Relaxed structures from a DFT study of Cl on O's site in Al2O3 (R-3c)

They can include metastable forms, forms that only their symmetry keeps from distorting, and reference structures, such as a clean host or a free molecule. Many lattices were held, and may come from another functional.

A supercell with the defect (32 Al, 1 Cl and 47 O atoms, charge +1), relaxed in r2SCAN:
80
Lattice="-4.7539 -8.2341 0 -9.5079 0 0 -4.7539 -2.7447 -8.6536" pbc="T T T"
Al -14.229 -8.203 -8.428
Al -9.512 -8.216 -8.419
Al -11.881 -4.1 -8.407
Al -7.157 -4.115 -8.44
O -13.344 -9.585 -7.575
O -8.573 -9.579 -7.599
O -11.154 -8.342 -7.57
O -15.889 -8.23 -7.64
O -13.523 -6.724 -7.56
O -8.783 -6.73 -7.578
O -10.971 -5.47 -7.554
O -6.202 -5.442 -7.574
O -13.542 -4.195 -7.572
O -8.786 -4.223 -7.574
O -11.123 -2.575 -7.607
O -6.462 -2.622 -7.606
Al -4.867 -2.706 -6.853
Al -11.876 -6.86 -6.726
Al -7.132 -6.766 -6.741
Al -9.485 -2.743 -6.738
Al -16.468 -9.364 -6.413
Al -9.506 -5.498 -6.256
Al -11.907 -9.59 -6.248
Al -14.243 -5.473 -6.232
O -14.949 -9.69 -5.44
O -10.239 -9.735 -5.425
O -12.612 -8.13 -5.399
O -7.839 -8.094 -5.442
O -10.421 -6.875 -5.404
O -15.175 -6.849 -5.412
O -12.593 -5.632 -5.375
O -7.857 -5.596 -5.417
O -10.196 -4.037 -5.376
O -5.486 -3.991 -5.392
Cl -12.653 -2.745 -5.408
O -8.047 -2.745 -5.408
Al -9.489 -8.251 -4.584
Al -14.26 -8.225 -4.56
Al -7.154 -4.134 -4.568
Al -11.714 -4.36 -4.404
Al -11.886 -6.958 -4.075
Al -7.123 -6.864 -4.09
Al -9.486 -2.746 -4.078
Al -4.867 -2.783 -3.964
O -6.217 -8.253 -3.263
O -8.768 -6.998 -3.256
O -10.956 -8.281 -3.243
O -13.536 -6.991 -3.238
O -11.136 -5.491 -3.175
O -6.402 -5.379 -3.246
O -8.59 -4.138 -3.242
O -3.819 -4.144 -3.218
O -11.122 -2.912 -3.209
O -6.462 -2.866 -3.211
O -8.787 -1.265 -3.242
O -4.035 -1.292 -3.244
Al -9.475 -5.52 -2.388
Al -4.758 -5.508 -2.398
Al -7.157 -1.374 -2.376
Al -2.373 -1.389 -2.409
Al -14.279 -8.24 -1.929
Al -9.509 -8.248 -1.927
Al -11.884 -4.113 -1.852
Al -7.142 -4.117 -1.909
O -7.865 -8.351 -1.097
O -12.622 -8.35 -1.089
O -10.218 -6.756 -1.085
O -5.489 -6.755 -1.085
O -12.812 -5.49 -1.081
O -8.046 -5.49 -1.081
O -10.217 -4.225 -1.078
O -5.488 -4.226 -1.078
O -7.866 -2.63 -1.066
O -3.115 -2.632 -1.074
O -10.437 -1.37 -1.086
O -5.683 -1.375 -1.077
Al -11.884 -6.866 -0.311
Al -7.142 -6.862 -0.254
Al -9.509 -2.731 -0.236
Al -4.771 -2.739 -0.234

A supercell with the defect (64 Al, 1 Cl and 95 O atoms, charge +1), relaxed in r2SCAN:
160
Lattice="9.5079 -5.4894 -4.3268 0 10.9788 -4.3268 9.5079 5.4894 4.3268" pbc="T T T"
O 10.224 4.035 -7.574
Al 9.393 5.528 -6.855
Al 12.063 7.098 -6.418
Al 9.509 2.754 -6.236
Al 7.096 6.878 -6.243
O 8.588 1.38 -5.405
O 11.17 2.611 -5.375
O 8.771 4.244 -5.392
O 6.202 5.489 -5.408
Cl 11.114 5.489 -5.408
O 8.771 6.735 -5.425
O 4.019 6.753 -5.401
O 13.579 6.78 -5.442
O 6.395 8.351 -5.403
O 11.17 8.367 -5.442
O 8.588 9.599 -5.412
Al 9.495 0.001 -4.569
Al 7.096 4.101 -4.574
Al 4.746 8.24 -4.566
Al 9.509 8.225 -4.581
Al 14.276 8.243 -4.56
Al 12.063 3.881 -4.399
Al 9.5 -2.726 -4.105
Al 11.871 1.296 -4.085
Al 7.129 1.371 -4.086
Al 4.744 5.493 -4.087
Al 14.296 5.489 -4.078
Al 2.381 9.627 -4.094
Al 7.136 9.603 -4.088
Al 11.889 9.602 -4.085
Al 16.62 9.592 -4.108
Al 9.393 5.45 -3.962
O 10.443 -4.089 -3.279
O 10.232 -1.251 -3.252
O 5.483 1.261 -3.252
O 5.664 4.112 -3.257
O 8.052 8.22 -3.252
O 12.799 8.21 -3.259
O 10.239 9.478 -3.257
O 3.145 11.146 -3.282
O 17.306 11.093 -3.275
O 7.858 -2.86 -3.243
O 5.483 -1.261 -3.239
O 8.047 0 -3.245
O 12.823 0 -3.245
O 10.232 1.251 -3.238
O 12.635 2.75 -3.167
O 7.858 2.86 -3.247
O 10.443 4.089 -3.211
O 15.191 4.108 -3.233
O 12.653 5.322 -3.208
O 3.099 5.386 -3.249
O 7.798 5.375 -3.215
O 10.224 6.944 -3.243
O 0.731 6.99 -3.233
O 5.473 6.976 -3.241
O 14.995 6.974 -3.247
O 17.56 8.248 -3.238
O 3.291 8.258 -3.231
O 5.488 9.494 -3.243
O 14.98 9.492 -3.249
O 7.863 11.086 -3.245
O 12.607 11.082 -3.241
O 10.428 12.344 -3.236
O 15.172 12.356 -3.233
Al 7.129 -1.371 -2.404
Al 11.871 -1.296 -2.405
Al 4.749 2.745 -2.426
Al 9.5 2.726 -2.385
Al 14.298 2.724 -2.364
Al 11.889 6.842 -2.396
Al 2.382 6.866 -2.405
Al 7.112 6.876 -2.382
Al 16.644 6.865 -2.403
Al 4.788 10.979 -2.413
Al 9.511 10.969 -2.404
Al 14.252 10.976 -2.403
Al 4.76 0.001 -1.927
Al 9.495 -0.001 -1.921
Al 14.274 -0.004 -1.92
Al 2.384 4.125 -1.94
Al 7.119 4.113 -1.913
Al 16.643 4.123 -1.925
Al 4.768 8.225 -1.93
Al 9.506 8.23 -1.924
Al 14.254 8.228 -1.924
Al 7.143 12.355 -1.924
Al 11.878 12.354 -1.913
Al 11.88 4.108 -1.841
O 3.831 -1.364 -1.079
O 13.341 -1.374 -1.086
O 6.405 -0.112 -1.081
O 11.154 -0.101 -1.085
O 15.91 -0.114 -1.088
O 4.03 1.497 -1.106
O 8.778 1.48 -1.079
O 13.549 1.468 -1.056
O 18.285 1.485 -1.082
O 6.216 2.74 -1.089
O 10.962 2.733 -1.055
O 15.724 2.749 -1.074
O 1.454 2.756 -1.109
O 4.041 4.021 -1.107
O 8.777 4.005 -1.082
O 13.538 3.992 -1.058
O 18.286 4.009 -1.084
O 1.646 5.59 -1.079
O 6.402 5.603 -1.075
O 11.153 5.599 -1.071
O 15.913 5.601 -1.082
O 3.834 6.863 -1.077
O 8.588 6.857 -1.083
O 13.339 6.854 -1.085
O 6.409 8.121 -1.08
O 11.156 8.115 -1.091
O 15.903 8.117 -1.087
O 8.783 9.715 -1.088
O 13.527 9.715 -1.089
O 6.222 10.979 -1.082
O 10.961 10.979 -1.082
O 8.783 12.242 -1.075
O 6.409 13.837 -1.083
O 11.156 13.842 -1.072
O 4.071 9.689 -1.048
Al 2.372 1.382 -0.322
Al 11.878 9.603 -0.25
Al 7.135 1.366 -0.239
Al 11.892 1.365 -0.224
Al 16.627 1.377 -0.25
Al 4.766 5.494 -0.243
Al 9.501 5.487 -0.233
Al 14.268 5.489 -0.237
Al 7.143 9.603 -0.239
Al 9.506 13.727 -0.239
Al 4.79 2.765 0.2
Al 7.135 6.861 0.248
Al 11.883 6.862 0.241
Al 9.511 10.989 0.241
Al 9.511 2.739 0.253
Al 14.257 2.744 0.263
O 3.127 2.739 1.003
O 5.683 1.382 1.07
O 7.864 2.633 1.084
O 12.609 2.63 1.094
O 5.494 4.231 1.073
O 10.235 4.228 1.083
O 8.055 5.489 1.082
O 12.804 5.489 1.082
O 5.494 6.748 1.09
O 10.235 6.751 1.08
O 7.864 8.346 1.08
O 12.609 8.349 1.069
O 10.428 9.613 1.073
O 7.863 10.871 1.082
Al 7.135 4.118 1.916
Al 11.883 4.116 1.922
Al 9.511 8.24 1.91
Al 9.501 5.492 2.396
O 8.588 4.122 3.247
O 11.153 5.38 3.235

A supercell with the defect (32 Al, 1 Cl and 47 O atoms, charge +1), relaxed in HSE06:
80
Lattice="-4.7509 -8.2288 0 -9.5018 0 0 -4.7509 -2.7429 -8.6486" pbc="T T T"
Al -14.22 -8.197 -8.422
Al -9.506 -8.21 -8.413
Al -11.874 -4.097 -8.401
Al -7.153 -4.112 -8.436
O -13.335 -9.579 -7.571
O -8.567 -9.572 -7.595
O -11.147 -8.337 -7.566
O -15.878 -8.223 -7.636
O -13.514 -6.718 -7.556
O -8.777 -6.725 -7.574
O -6.197 -5.437 -7.57
O -13.534 -4.191 -7.567
O -8.78 -4.22 -7.57
O -11.116 -2.573 -7.603
O -6.459 -2.62 -7.602
O -10.964 -5.466 -7.55
Al -4.864 -2.703 -6.852
Al -11.869 -6.855 -6.723
Al -7.127 -6.759 -6.738
Al -9.479 -2.741 -6.736
Al -16.456 -9.355 -6.41
Al -9.5 -5.495 -6.252
Al -11.9 -9.584 -6.243
Al -14.233 -5.468 -6.227
O -14.939 -9.683 -5.438
O -10.231 -9.73 -5.423
O -12.604 -8.125 -5.396
O -7.834 -8.088 -5.439
O -10.415 -6.871 -5.401
O -15.165 -6.844 -5.409
O -12.584 -5.629 -5.372
O -7.852 -5.592 -5.414
O -10.189 -4.034 -5.373
O -5.481 -3.988 -5.388
Cl -12.645 -2.743 -5.405
O -8.042 -2.743 -5.405
Al -14.251 -8.22 -4.559
Al -9.482 -8.246 -4.583
Al -7.149 -4.131 -4.567
Al -11.705 -4.359 -4.401
Al -11.878 -6.955 -4.072
Al -7.118 -6.86 -4.087
Al -9.479 -2.744 -4.075
Al -4.865 -2.782 -3.96
O -6.213 -8.248 -3.261
O -8.762 -6.994 -3.255
O -10.948 -8.277 -3.241
O -13.527 -6.988 -3.236
O -11.129 -5.489 -3.173
O -6.397 -5.375 -3.245
O -8.584 -4.135 -3.24
O -3.816 -4.142 -3.216
O -11.115 -2.91 -3.208
O -6.458 -2.864 -3.208
O -8.781 -1.264 -3.24
O -4.033 -1.292 -3.243
Al -9.469 -5.517 -2.388
Al -4.755 -5.504 -2.398
Al -7.153 -1.373 -2.375
Al -2.372 -1.389 -2.41
Al -14.27 -8.235 -1.928
Al -9.503 -8.243 -1.925
Al -7.137 -4.115 -1.907
Al -11.876 -4.11 -1.849
O -12.614 -8.345 -1.089
O -7.86 -8.346 -1.097
O -10.212 -6.752 -1.085
O -5.485 -6.751 -1.085
O -12.804 -5.486 -1.081
O -8.041 -5.486 -1.081
O -10.211 -4.222 -1.077
O -5.484 -4.223 -1.077
O -7.861 -2.628 -1.065
O -3.113 -2.63 -1.073
O -10.431 -1.369 -1.086
O -5.68 -1.374 -1.076
Al -11.876 -6.862 -0.313
Al -7.137 -6.857 -0.255
Al -9.503 -2.729 -0.237
Al -4.768 -2.737 -0.234

A supercell with the defect (32 Al, 1 Cl and 47 O atoms, charge +1), relaxed in PBEsol:
80
Lattice="-4.7727 -8.2666 0 -9.5455 0 0 -4.7727 -2.7555 -8.6721" pbc="T T T"
Al -7.186 -4.131 -8.457
Al -14.284 -8.235 -8.443
Al -9.549 -8.249 -8.433
Al -11.928 -4.116 -8.421
O -15.954 -8.261 -7.662
O -13.395 -9.623 -7.591
O -8.603 -9.617 -7.613
O -11.199 -8.377 -7.586
O -8.819 -6.755 -7.595
O -13.577 -6.748 -7.577
O -11.012 -5.492 -7.571
O -6.223 -5.462 -7.59
O -13.596 -4.212 -7.587
O -8.821 -4.241 -7.59
O -11.168 -2.583 -7.622
O -6.491 -2.63 -7.621
Al -4.886 -2.717 -6.87
Al -7.16 -6.791 -6.759
Al -9.523 -2.754 -6.756
Al -11.923 -6.887 -6.744
Al -16.532 -9.399 -6.425
Al -11.954 -9.629 -6.258
Al -9.544 -5.52 -6.267
Al -14.299 -5.493 -6.242
O -15.008 -9.731 -5.451
O -7.87 -8.124 -5.453
O -10.277 -9.777 -5.436
O -12.662 -8.161 -5.412
O -15.238 -6.876 -5.425
O -10.465 -6.902 -5.414
O -12.642 -5.656 -5.387
O -7.888 -5.62 -5.428
O -10.237 -4.05 -5.389
O -5.505 -4.003 -5.404
Cl -12.704 -2.756 -5.42
O -8.081 -2.756 -5.42
Al -14.316 -8.258 -4.573
Al -9.526 -8.285 -4.597
Al -7.181 -4.149 -4.582
Al -11.76 -4.379 -4.415
Al -11.933 -6.986 -4.081
Al -7.151 -6.891 -4.096
Al -9.524 -2.756 -4.084
Al -4.886 -2.794 -3.97
O -10.996 -8.315 -3.25
O -6.24 -8.285 -3.27
O -8.803 -7.027 -3.263
O -6.428 -5.397 -3.254
O -4.051 -1.296 -3.253
O -13.591 -7.02 -3.245
O -11.183 -5.514 -3.177
O -8.622 -4.154 -3.249
O -3.83 -4.16 -3.228
O -11.167 -2.925 -3.217
O -6.491 -2.878 -3.219
O -8.823 -1.267 -3.249
Al -9.512 -5.542 -2.397
Al -4.777 -5.528 -2.407
Al -7.186 -1.379 -2.384
Al -2.382 -1.396 -2.419
Al -14.336 -8.272 -1.93
Al -9.546 -8.281 -1.928
Al -11.93 -4.13 -1.853
Al -7.17 -4.133 -1.911
O -12.671 -8.384 -1.091
O -7.894 -8.386 -1.1
O -10.256 -6.782 -1.086
O -5.51 -6.781 -1.087
O -12.866 -5.511 -1.084
O -8.078 -5.511 -1.084
O -10.255 -4.243 -1.082
O -5.508 -4.244 -1.082
O -7.895 -2.639 -1.068
O -3.127 -2.641 -1.077
O -10.48 -1.375 -1.088
O -5.708 -1.38 -1.079
Al -11.93 -6.893 -0.315
Al -7.17 -6.889 -0.257
Al -4.79 -2.75 -0.237
Al -9.546 -2.741 -0.24
